Relaxed structures: Na2CuF4

A uniaxial stress strained Na2CuF4 along [010]. Positive strain is tensile. The atoms and the rest of the lattice relaxed, so that the only stress is the imposed one.

Na2CuF4 (P21/c), spin-polarized, relaxed in PBE (GPAW):
{"group": "P2_1/c", "cell": {"a": 3.371, "b": 9.426, "c": 5.719, "beta": 93.7}, "sites": [["Cu", "2a", 0, 0, 0], ["F", "4e", 0.0133, 0.6913, 0.6239], ["F", "4e", 0.4181, 0.0495, 0.2384], ["Na", "4e", 0.4786, 0.1817, 0.584]]}

Na2CuF4 (P21/c), +1% uniaxial strain along [010], spin-polarized, relaxed in PBE (GPAW):
{"group": "P2_1/c", "cell": {"a": 3.357, "b": 9.521, "c": 5.704, "beta": 93.57}, "sites": [["Cu", "2a", 0, 0, 0], ["F", "4e", 0.0123, 0.6901, 0.6236], ["F", "4e", 0.4169, 0.0488, 0.2396], ["Na", "4e", 0.4788, 0.1811, 0.583]]}

Na2CuF4 (P21/c), +2% uniaxial strain along [010], spin-polarized, relaxed in PBE (GPAW):
{"group": "P2_1/c", "cell": {"a": 3.343, "b": 9.615, "c": 5.688, "beta": 93.44}, "sites": [["Cu", "2a", 0, 0, 0], ["F", "4e", 0.0117, 0.6891, 0.623], ["F", "4e", 0.416, 0.0481, 0.2407], ["Na", "4e", 0.4789, 0.1805, 0.5823]]}

Na2CuF4 (P21/c), +3% uniaxial strain along [010], spin-polarized, relaxed in PBE (GPAW):
{"group": "P2_1/c", "cell": {"a": 3.331, "b": 9.709, "c": 5.673, "beta": 93.29}, "sites": [["Cu", "2a", 0, 0, 0], ["F", "4e", 0.0107, 0.6879, 0.6225], ["F", "4e", 0.4144, 0.0474, 0.242], ["Na", "4e", 0.4794, 0.1799, 0.5814]]}

Na2CuF4 (P21/c), +3% uniaxial strain along [010], other dimensions held, spin-polarized, relaxed in PBE (GPAW):
{"group": "P2_1/c", "cell": {"a": 3.371, "b": 9.709, "c": 5.719, "beta": 93.69}, "sites": [["Cu", "2a", 0, 0, 0], ["F", "4e", 0.0117, 0.6875, 0.6229], ["F", "4e", 0.4122, 0.048, 0.2406], ["Na", "4e", 0.4767, 0.1801, 0.5821]]}
